Relaxed structures: BaSrTa2O6

A uniaxial stress strained BaSrTa2O6 along [100]. Positive strain is tensile. The atoms and the rest of the lattice relaxed, so that the only stress is the imposed one.

BaSrTa2O6 (P4/mmm), -1.6% uniaxial strain along [100], relaxed in PBEsol (VASP):
{"group": "Pmmm", "cell": {"a": 3.988, "b": 4.069, "c": 8.133}, "sites": [["Ba", "1c", 0, 0, 0.5], ["O", "1f", 0.5, 0.5, 0], ["O", "1h", 0.5, 0.5, 0.5], ["O", "2r", 0, 0.5, 0.2436], ["O", "2s", 0.5, 0, 0.2426], ["Sr", "1a", 0, 0, 0], ["Ta", "2t", 0.5, 0.5, 0.2467]]}

BaSrTa2O6 (P4/mmm), -0.8% uniaxial strain along [100], relaxed in PBEsol (VASP):
{"group": "Pmmm", "cell": {"a": 4.021, "b": 4.061, "c": 8.118}, "sites": [["Ba", "1c", 0, 0, 0.5], ["O", "1f", 0.5, 0.5, 0], ["O", "1h", 0.5, 0.5, 0.5], ["O", "2r", 0, 0.5, 0.2434], ["O", "2s", 0.5, 0, 0.2429], ["Sr", "1a", 0, 0, 0], ["Ta", "2t", 0.5, 0.5, 0.2468]]}

BaSrTa2O6 (P4/mmm), +0.8% uniaxial strain along [100], relaxed in PBEsol (VASP):
{"group": "Pmmm", "cell": {"a": 4.045, "b": 4.086, "c": 8.088}, "sites": [["Ba", "1c", 0, 0, 0.5], ["O", "1f", 0.5, 0.5, 0], ["O", "1h", 0.5, 0.5, 0.5], ["O", "2r", 0, 0.5, 0.2434], ["O", "2s", 0.5, 0, 0.2429], ["Sr", "1a", 0, 0, 0], ["Ta", "2t", 0.5, 0.5, 0.2469]]}

BaSrTa2O6 (P4/mmm), +1.6% uniaxial strain along [100], relaxed in PBEsol (VASP):
{"group": "Pmmm", "cell": {"a": 4.038, "b": 4.118, "c": 8.073}, "sites": [["Ba", "1c", 0, 0, 0.5], ["O", "1f", 0.5, 0.5, 0], ["O", "1h", 0.5, 0.5, 0.5], ["O", "2r", 0, 0.5, 0.2437], ["O", "2s", 0.5, 0, 0.2427], ["Sr", "1a", 0, 0, 0], ["Ta", "2t", 0.5, 0.5, 0.2469]]}

BaSrTa2O6 (P4/mmm), +1.6% uniaxial strain along [100], other dimensions held, relaxed in PBEsol (VASP):
{"group": "Pmmm", "cell": {"a": 4.053, "b": 4.118, "c": 8.102}, "sites": [["Ba", "1c", 0, 0, 0.5], ["O", "1f", 0.5, 0.5, 0], ["O", "1h", 0.5, 0.5, 0.5], ["O", "2r", 0, 0.5, 0.2437], ["O", "2s", 0.5, 0, 0.2428], ["Sr", "1a", 0, 0, 0], ["Ta", "2t", 0.5, 0.5, 0.2469]]}
